Relaxed structures: SrHfO3

In SrHfO3, one O atom in 18 (6-fold site) was replaced by H, C or Br. All runs used one cell of 30 atoms, in which the atoms and the lattice relaxed.

H substituting for O (6-fold site) in SrHfO3 (I4/mcm), 1 in 18, spin-polarized, relaxed in r2SCAN:
{"group": "I422", "cell": {"a": 5.76, "c": 24.783}, "sites": [["H", "2b", 0, 0, 0.5], ["Hf", "4e", 0, 0, 0.0829], ["Hf", "4e", 0, 0, 0.2497], ["Hf", "4e", 0, 0, 0.4157], ["O", "2a", 0, 0, 0], ["O", "4e", 0, 0, 0.1665], ["O", "4e", 0, 0, 0.334], ["O", "8j", 0.1972, 0.3028, 0.25], ["O", "16k", 0.1978, 0.3009, 0.5822], ["Sr", "4c", 0, 0.5, 0], ["Sr", "8f", 0, 0.5, 0.1666]]}

H substituting for O (6-fold site) in SrHfO3 (I4/mcm), 1 in 18, spin-polarized, relaxed in PBEsol:
{"group": "I422", "cell": {"a": 5.729, "c": 24.725}, "sites": [["H", "2b", 0, 0, 0.5], ["Hf", "4e", 0, 0, 0.0828], ["Hf", "4e", 0, 0, 0.2496], ["Hf", "4e", 0, 0, 0.4154], ["O", "2a", 0, 0, 0], ["O", "4e", 0, 0, 0.1665], ["O", "4e", 0, 0, 0.334], ["O", "8j", 0.1938, 0.3062, 0.25], ["O", "16k", 0.1945, 0.3038, 0.5821], ["Sr", "4c", 0, 0.5, 0], ["Sr", "8f", 0, 0.5, 0.1667]]}

H substituting for O (6-fold site) in SrHfO3 (I4/mcm), 1 in 18, spin-polarized, relaxed in r2SCAN+rVV10:
{"group": "I422", "cell": {"a": 5.741, "c": 24.722}, "sites": [["H", "2b", 0, 0, 0.5], ["Hf", "4e", 0, 0, 0.0829], ["Hf", "4e", 0, 0, 0.2498], ["Hf", "4e", 0, 0, 0.4159], ["O", "2a", 0, 0, 0], ["O", "4e", 0, 0, 0.1666], ["O", "4e", 0, 0, 0.3341], ["O", "8j", 0.1961, 0.3039, 0.25], ["O", "16k", 0.1968, 0.302, 0.5823], ["Sr", "4c", 0, 0.5, 0], ["Sr", "8f", 0, 0.5, 0.1666]]}

C substituting for O (6-fold site) in SrHfO3 (I4/mcm), 1 in 18, spin-polarized, relaxed in r2SCAN:
{"group": "I422", "cell": {"a": 5.735, "c": 25.338}, "sites": [["C", "2b", 0, 0, 0.5], ["Hf", "4e", 0, 0, 0.0837], ["Hf", "4e", 0, 0, 0.2487], ["Hf", "4e", 0, 0, 0.4118], ["O", "2a", 0, 0, 0], ["O", "4e", 0, 0, 0.1665], ["O", "4e", 0, 0, 0.3302], ["O", "8j", 0.1949, 0.3051, 0.25], ["O", "16k", 0.1944, 0.3053, 0.9149], ["Sr", "4c", 0, 0.5, 0], ["Sr", "8f", 0, 0.5, 0.1678]]}

C substituting for O (6-fold site) in SrHfO3 (I4/mcm), 1 in 18, spin-polarized, relaxed in PBEsol:
{"group": "I422", "cell": {"a": 5.707, "c": 25.248}, "sites": [["C", "2b", 0, 0, 0.5], ["Hf", "4e", 0, 0, 0.0835], ["Hf", "4e", 0, 0, 0.2487], ["Hf", "4e", 0, 0, 0.4121], ["O", "2a", 0, 0, 0], ["O", "4e", 0, 0, 0.1664], ["O", "4e", 0, 0, 0.3302], ["O", "8j", 0.1915, 0.3085, 0.25], ["O", "16k", 0.1914, 0.3084, 0.915], ["Sr", "4c", 0, 0.5, 0], ["Sr", "8f", 0, 0.5, 0.1678]]}

C substituting for O (6-fold site) in SrHfO3 (I4/mcm), 1 in 18, spin-polarized, relaxed in r2SCAN+rVV10:
{"group": "I422", "cell": {"a": 5.715, "c": 25.29}, "sites": [["C", "2b", 0, 0, 0.5], ["Hf", "4e", 0, 0, 0.0837], ["Hf", "4e", 0, 0, 0.2486], ["Hf", "4e", 0, 0, 0.4118], ["O", "2a", 0, 0, 0], ["O", "4e", 0, 0, 0.1665], ["O", "4e", 0, 0, 0.3302], ["O", "8j", 0.1938, 0.3062, 0.25], ["O", "16k", 0.1932, 0.3065, 0.9149], ["Sr", "4c", 0, 0.5, 0], ["Sr", "8f", 0, 0.5, 0.1678]]}

Br substituting for O (6-fold site) in SrHfO3 (I4/mcm), 1 in 18, relaxed in r2SCAN:
{"group": "I422", "cell": {"a": 5.752, "c": 25.997}, "sites": [["Br", "2b", 0, 0, 0.5], ["Hf", "4e", 0, 0, 0.0851], ["Hf", "4e", 0, 0, 0.2461], ["Hf", "4e", 0, 0, 0.4016], ["O", "2a", 0, 0, 0], ["O", "4e", 0, 0, 0.1668], ["O", "4e", 0, 0, 0.3267], ["O", "8j", 0.1974, 0.3026, 0.25], ["O", "16k", 0.1965, 0.3007, 0.5885], ["Sr", "4c", 0, 0.5, 0], ["Sr", "8f", 0, 0.5, 0.1699]]}

Br substituting for O (6-fold site) in SrHfO3 (I4/mcm), 1 in 18, relaxed in PBEsol:
{"group": "I422", "cell": {"a": 5.721, "c": 25.889}, "sites": [["Br", "2b", 0, 0, 0.5], ["Hf", "4e", 0, 0, 0.0846], ["Hf", "4e", 0, 0, 0.2459], ["Hf", "4e", 0, 0, 0.4017], ["O", "2a", 0, 0, 0], ["O", "4e", 0, 0, 0.1665], ["O", "4e", 0, 0, 0.3266], ["O", "8j", 0.1941, 0.3059, 0.25], ["O", "16k", 0.1935, 0.3034, 0.5881], ["Sr", "4c", 0, 0.5, 0], ["Sr", "8f", 0, 0.5, 0.1699]]}

Br substituting for O (6-fold site) in SrHfO3 (I4/mcm), 1 in 18, relaxed in r2SCAN+rVV10:
{"group": "I422", "cell": {"a": 5.731, "c": 25.93}, "sites": [["Br", "2b", 0, 0, 0.5], ["Hf", "4e", 0, 0, 0.0849], ["Hf", "4e", 0, 0, 0.246], ["Hf", "4e", 0, 0, 0.4016], ["O", "2a", 0, 0, 0], ["O", "4e", 0, 0, 0.1667], ["O", "4e", 0, 0, 0.3267], ["O", "8j", 0.1962, 0.3038, 0.25], ["O", "16k", 0.1949, 0.3023, 0.5883], ["Sr", "4c", 0, 0.5, 0], ["Sr", "8f", 0, 0.5, 0.1699]]}
